Crystal record: MgCd2ZnTe4 (P-42m)

MgCd2ZnTe4 was built from MgCd2ZnSe4 (P-42m; itself made from Cd3ZnSe4 by substitution) by replacing Se by Te.

How was it computed?
Structure relaxed by r2SCAN in our DFT code. Also run on that structure: the hybrid HSE06 (VASP).

Computing times, on virtual CPUs of a shared AMD EPYC server
Method | k-points | One run
r2SCAN (our DFT code) | 5×5×5 | 75 s on 1 CPU
mBJ (VASP) | 5×5×5 | not given
TASK (VASP) | 5×5×5 | not given
revM11 (VASP) | 3×3×3 | not given
HSE06 (VASP) | 3×3×3 | not given
One run is the wall time to compute the 8-atom cell from scratch, at fixed geometry with those k-points, plus any analysis of its bands, orbitals and charges, which differs between methods. Semilocal runs correct the energies, forces and stresses of HSE06 (VASP) for a coarse k-mesh, and a single run's time leaves them out.

Spin-orbit coupling is left out of the properties listed below, though the crystal holds Te. For the thermal conductivity, force constants were fitted to randomly displaced supercells, with k-meshes of their own, for the phonons' Boltzmann equation with three-phonon, four-phonon and isotope scattering. The crystal is perfect, ordered and at its 0 K volume, and conduction and scattering by electrons are left out. With r2SCAN or PBEsol, half of about 90 measured crystals came within a fifth and nine in ten within a factor of 2, not counting the softest and most anharmonic, for which no value is given. A random alloy can conduct several times less than an ordered one, and tens of times less if its masses differ widely. A learned potential lacks long-range dipole forces, and is typically 10 to 25% from DFT. The HSE06 k-mesh is coarse, which can put its gap about 0.05 eV off.

What does the calculation predict?
Property | Method and value
Band gap (eV) | r2SCAN gives 1.67, HSE06 gives 2.01
Formation energy (eV/atom) | r2SCAN gives −0.679
Volume per atom (Å³) | r2SCAN gives 33.12
Mean lattice thermal conductivity at 300 K (W/(m K)) | r2SCAN gives 5.87

In r2SCAN the gap is direct; the valence edge is mainly Te p; the conduction edge is mainly Cd s and Te s. revM11 typically makes a semiconductor's gap 4.3 eV too wide. The hybrid revM11 in the program VASP disagrees on the band gap, giving 5.95 eV. LDA in the program GPAW disagrees on the band gap, giving 0.91 eV.

What is known of its stability?
At 0 K, r2SCAN finds no imaginary vibration at the zone centre.

Where are the atoms?
The crystal is tetragonal, P-42m (No. 111), with a = 6.430 Å, c = 6.409 Å. Its sites are Mg 1d (1/2, 1/2, 0); Zn 1a (0, 0, 0); Te 4n (0.242, 0.242, 0.237); Cd 2f (0, 1/2, 1/2).